Relaxed structures: Si2CGe

A uniaxial stress strained Si2CGe along [0001]. Positive strain is tensile. The atoms and the rest of the lattice relaxed, so that the only stress is the imposed one.

Si2CGe (R3m), -3% uniaxial strain along [0001], relaxed in PBE:
{"group": "R3m", "cell": {"a": 3.484, "c": 17.448}, "sites": [["C", "3a", 0, 0, 0.9997], ["Ge", "3a", 0, 0, 0.497], ["Si", "3a", 0, 0, 0.3623], ["Si", "3a", 0, 0, 0.8911]]}

Si2CGe (R3m), -1.5% uniaxial strain along [0001], relaxed in PBE:
{"group": "R3m", "cell": {"a": 3.46, "c": 17.718}, "sites": [["C", "3a", 0, 0, 0.0006], ["Ge", "3a", 0, 0, 0.5037], ["Si", "3a", 0, 0, 0.1081], ["Si", "3a", 0, 0, 0.6377]]}

Si2CGe (R3m), +1.5% uniaxial strain along [0001], relaxed in PBE:
{"group": "R3m", "cell": {"a": 3.405, "c": 18.257}, "sites": [["C", "3a", 0, 0, 0.0009], ["Ge", "3a", 0, 0, 0.5052], ["Si", "3a", 0, 0, 0.1062], ["Si", "3a", 0, 0, 0.6377]]}

Si2CGe (R3m), +3% uniaxial strain along [0001], relaxed in PBE:
{"group": "R3m", "cell": {"a": 3.388, "c": 18.527}, "sites": [["C", "3a", 0, 0, 0.0011], ["Ge", "3a", 0, 0, 0.5055], ["Si", "3a", 0, 0, 0.1056], ["Si", "3a", 0, 0, 0.6378]]}

Si2CGe (R3m), +3% uniaxial strain along [0001], other dimensions held, relaxed in PBE:
{"group": "R3m", "cell": {"a": 3.433, "c": 18.527}, "sites": [["C", "3a", 0, 0, 0.9986], ["Ge", "3a", 0, 0, 0.4953], ["Si", "3a", 0, 0, 0.3623], ["Si", "3a", 0, 0, 0.8938]]}
